Crystal record: Pb5HgS4Se2 (P-6m2)

This crystal was modelled from Cd5HgS4Se2 (P3m1; itself made from CdS by substitution) by replacing Cd by Pb.

Structure relaxed by HSE06 in the program VASP. Relaxed separately: r2SCAN (VASP), the machine-learned potential SevenNet-0 and SCAN+rVV10 (VASP).

Computing times, on virtual CPUs of a shared Intel Xeon server
Method | k-points | One run
HSE06 (VASP) | 3×3×1 | 8 min on 8 CPUs
r2SCAN (VASP) | 7×7×1 | 3.3 min on 6 CPUs
SCAN+rVV10 (VASP) | 7×7×1 | 5.3 min on 8 CPUs
M06-SX (VASP) | 4×4×1 | 5.8 min on 8 CPUs
SevenNet-0 | n/a | under 1 s on 1 CPU
One run is the wall time to compute the 12-atom cell from scratch, at fixed geometry with those k-points, plus any analysis of its bands, orbitals and charges, which differs between methods. Semilocal runs correct the energies, forces and stresses of HSE06 (VASP) for a coarse k-mesh, and a single run's time leaves them out.

The cell's proportions changed by 40% as it relaxed. A machine-learned potential finds that this structure, once disturbed, distorts and gains at least 80 meV per atom. Spin-orbit coupling is left out of the properties listed below, though the crystal holds Hg and Pb. The formation energy's elemental references include the S8 molecule. SCAN+rVV10 is the meta-GGA SCAN with nonlocal correlation for dispersion forces. SCAN+rVV10 typically makes a semiconductor's gap 0.8 eV too narrow. The HSE06 k-mesh is coarse, which can put its gap about 0.05 eV off.

The crystal is hexagonal, P-6m2 (No. 187), with a = 5.053 Å, c = 17.700 Å. Its sites are S 2i (2/3, 1/3, 0.3337), 1e (2/3, 1/3, 0), 1b (0, 0, 1/2); Se 2g (0, 0, 0.1542); Pb 2g (0, 0, 0.3347), 1f (2/3, 1/3, 1/2), 2i (2/3, 1/3, 0.1569); Hg 1a (0, 0, 0). Hg has 3 S at 2.92 and 2 Se at 2.73 Å.

Band gap (eV): HSE06 gives 0.61, r2SCAN gives 0.29, SCAN+rVV10 gives 0.15
Formation energy (eV/atom): HSE06 gives −0.384, r2SCAN gives −0.461, SevenNet-0 gives −0.387
Volume per atom (Å³): HSE06 gives 32.62, r2SCAN gives 32.55, SevenNet-0 gives 34.02, SCAN+rVV10 gives 31.83

In HSE06 the gap is indirect.

At 0 K, SevenNet-0 finds almost no stiffness against one strain.